Relaxed structures: Ta2VC3

The amount of Nb in Ta2VC3 was varied, by putting it in place of one Ta atom in cells of 30 and 12 atoms. In each cell the atoms and the lattice relaxed.

Nb substituting for Ta in Ta2VC3 (I4/mmm), 10% Nb, relaxed in PBE (VASP) (doubtful: the cells may differ in a second way, such as a distortion that only some of them made, so their differences needn't come from the stated change):
{"group": "I4", "cell": {"a": 6.955, "c": 13.221}, "sites": [["C", "2a", 0, 0, 0.1008], ["C", "2a", 0, 0, 0.4354], ["C", "2a", 0, 0, 0.7636], ["C", "8c", 0.0992, 0.2993, 0.6], ["C", "8c", 0.1001, 0.3003, 0.2646], ["C", "8c", 0.1004, 0.3015, 0.9354], ["Nb", "2a", 0, 0, 0.9386], ["Ta", "2a", 0, 0, 0.2629], ["Ta", "8c", 0.101, 0.3003, 0.7602], ["Ta", "8c", 0.1026, 0.3011, 0.4399], ["V", "2a", 0, 0, 0.5994], ["V", "8c", 0.0902, 0.2885, 0.0996]]}

Nb substituting for Ta in Ta2VC3 (I4/mmm), 25% Nb, relaxed in PBE (VASP):
12
Lattice="3.11 3.11 0 3.1102 -3.1102 0 -1.555 -1.555 -6.6043" pbc="T T T"
C 0 -3.11 -6.603
C 0 0 -6.595
Ta 0 0 -4.472
Ta 3.11 0 -4.477
C 1.555 -1.555 -4.432
C 1.555 1.555 -4.446
C 0 0 -2.171
C 3.11 0 -2.17
Ta 1.555 -1.555 -2.121
Nb 1.555 1.555 -2.112
V 0 0 -0.015
V 3.11 0 -0.01
